TaNbCo3Ga (P-6m2)

The starting structure is that of Nb2Co3Ga (P6_3/mmc), with half of the Nb replaced by Ta in one ordered arrangement.

Method
We optimised the atoms and lattice with plane-wave PBE in GPAW, keeping the symmetry. For comparison we relaxed it with the machine-learned potential PET-OMat-S.

Computing times, on virtual CPUs of a shared server
Method | k-points | One run
PBE (GPAW) | 7×7×4 | 3.7 min on 2 CPUs
r2SCAN (VASP) | 7×7×4 | not given
PET-OMat-S | n/a | under 1 s on 1 CPU
One run is the wall time to compute the 12-atom cell from scratch, at fixed geometry with those k-points, plus any analysis of its bands, orbitals and charges, which differs between methods.

The density of states is a broadened average over interpolated bands, and can be 20% or more from the value at the Fermi level itself. The properties listed below are for a state with no moment on Co. The k-mesh alone can make changes of about 3% in the density of states, so its trend here is hardly resolved.

Structure
The crystal is hexagonal, P-6m2 (No. 187), with a = 4.906 Å, c = 7.671 Å. Its sites are Co 3j (0.1730, 0.3460, 0), 3k (0.3448, 0.1724, 1/2); Ga 2g (0, 0, 0.249); Nb 2i (2/3, 1/3, 0.188); Ta 2h (1/3, 2/3, 0.310).

Properties
Property | PBE | PET-OMat-S
Formation energy (eV/atom) | −0.267 | −0.275
Volume per atom (Å³) | 13.33 | 13.28
Bulk modulus (GPa) | n/a | 196
Density of states within 0.4 eV of E_F (states/eV per atom) | 1.29 | n/a

It has no band gap in PBE, and the states at the Fermi level are mainly Co d.

Stability
At 0 K, PET-OMat-S finds a vibration that is very soft or unstable.